W2Nb2C3 (C2/m)

This crystal was built from Ta2Nb2C3 (C2/m) by replacing Ta by W.

We optimised the atoms and lattice with plane-wave r2SCAN in VASP, keeping the symmetry. We then ran RPA@r2SCAN (VASP) on the result. For comparison we relaxed it with the machine-learned potential PET-MAD-S 1.6.

Computing times, on virtual CPUs of a shared Intel Xeon server
Method | k-points | One run
r2SCAN (VASP) | 12×12×7 | not given
r2SCAN (GPAW) | 12×12×7 | 5.3 min on 8 CPUs
MVS (VASP) | 12×12×7 | not given
RPA@r2SCAN (VASP) | n/a | not given
PET-MAD-S 1.6 | n/a | under 1 s on 1 CPU
PBEsol+DMFT (w2dynamics) | 12×12×6 | not given
One run is the wall time to compute the 7-atom cell from scratch, at fixed geometry with those k-points, plus any analysis of its bands, orbitals and charges, which differs between methods. The RPA's time for a cell covers about twenty starts of its program, on the primitive cell and several k-meshes, which count as one run. DMFT's k-points and times are for primitive cells, which can have fewer atoms, and one run covers its bands and all the iterations of its loop.

The formation energy's elemental references include diamond-cubic C. The RPA's numerical error is about 5 meV per atom in a crystal with a clear gap and 15 in one without, or at times three times that, so it doesn't resolve smaller differences. The density of states is a broadened average over interpolated bands, and can be 20% or more from the value at the Fermi level itself.

Monoclinic, C2/m (No. 12), with a = 10.150 Å, b = 3.095 Å, c = 5.387 Å, β = 98.5°
C 2a (0, 0, 0), 4i (0.7482, 0, 0.249)
Nb 4i (0.1263, 0, 0.370)
W 4i (0.3692, 0, 0.114)

Formation energy (eV/atom): r2SCAN gives −0.283, RPA@r2SCAN gives −0.271, PET-MAD-S 1.6 gives −0.285
Volume per atom (Å³): r2SCAN gives 11.96, PET-MAD-S 1.6 gives 11.82
Bulk modulus (GPa): PET-MAD-S 1.6 gives 270
Density of states at E_F (states/eV per atom): r2SCAN gives 0.40

It has no band gap in r2SCAN, and the states at the Fermi level are mainly W d and Nb d. Dynamical mean-field theory (PBEsol+DMFT in w2dynamics; U = 3 eV and J = 0.48 eV on Nb d) describes the paramagnet at 600 K. Such results depend on U and J. The paramagnet is a Fermi liquid. It has a mass enhancement of 1.0 and no large unscreened d moment.

At 0 K, PET-MAD-S 1.6 finds it unstable, with imaginary vibration in a supercell of 56 atoms (down to 26i cm⁻¹).